Crystal record: Hf4Ni4BiSb3 (P21/m)

Hf4Ni4BiSb3 was modelled from HfNiBi (Pmma) by replacing 75% of the Bi by Sb in an ordered pattern, then rearranging the Sb and Bi atoms into a pattern of space group P21/m.

r2SCAN+D3(BJ): meta-GGA DFT (our DFT code), gave the structure
HSE06+D3(BJ): hybrid DFT (our DFT code), at the r2SCAN+D3(BJ) geometry

Computing times, on virtual CPUs of a shared AMD EPYC server
Method | k-points | One run
r2SCAN+D3(BJ) (our DFT code) | 5×4×4 | 3.3 min on 4 CPUs
r2SCAN+D3(BJ) (VASP) | 5×4×4 | not given
SCAN+rVV10 (VASP) | 5×4×4 | not given
r2SCAN+rVV10 (our DFT code) | 5×4×4 | 2 min on 4 CPUs
HSE06+D3(BJ) (our DFT code) | 5×4×4 | 4 min on 16 CPUs
One run is the wall time to compute the 24-atom cell from scratch, at fixed geometry with those k-points, plus any analysis of its bands, orbitals and charges, which differs between methods.

A machine-learned potential finds that this structure, once disturbed, distorts and gains at least 16 meV per atom. The properties listed below are for a state with no moment on Ni. HSE06+D3(BJ) tends to make a metal's bands too wide and its moments too large, so a GGA is often nearer to measurement. The density of states is a broadened average over interpolated bands, and can be 20% or more from the value at the Fermi level itself. The k-mesh alone can make changes of about 3% in the density of states, so its trend here is hardly resolved.

{"space_group": "P21/m (No. 11)", "abc_angstrom": [8.085, 6.311, 10.566], "angles": [90, 112.4, 90], "sites": [["Ni", "2e", 0.1579, 0.25, 0.5678], ["Ni", "2e", 0.3401, 0.25, 0.4301], ["Ni", "2e", 0.1619, 0.75, 0.5743], ["Ni", "2e", 0.659, 0.25, 0.5667], ["Hf", "4f", 0.4501, 0.0012, 0.6477], ["Hf", "4f", 0.0539, 0.5012, 0.3541], ["Sb", "2e", 0.2884, 0.25, 0.8314], ["Sb", "2e", 0.207, 0.25, 0.1639], ["Sb", "2e", 0.2074, 0.75, 0.167], ["Bi", "2e", 0.6998, 0.25, 0.1462]]}

Property | Method and value
Formation energy (eV/atom) | r2SCAN+D3(BJ) gives −0.431
Volume per atom (Å³) | r2SCAN+D3(BJ) gives 20.77
Density of states within 0.4 eV of E_F (states/eV per atom) | r2SCAN+D3(BJ) gives 0.56, HSE06+D3(BJ) gives 0.44

It has no band gap in r2SCAN+D3(BJ), and the states at the Fermi level are mainly Hf d and Ni d. It has none in HSE06+D3(BJ) either.

At 0 K, rVV10 in our DFT code finds it unstable, with imaginary vibration at the zone centre (down to 34i cm⁻¹).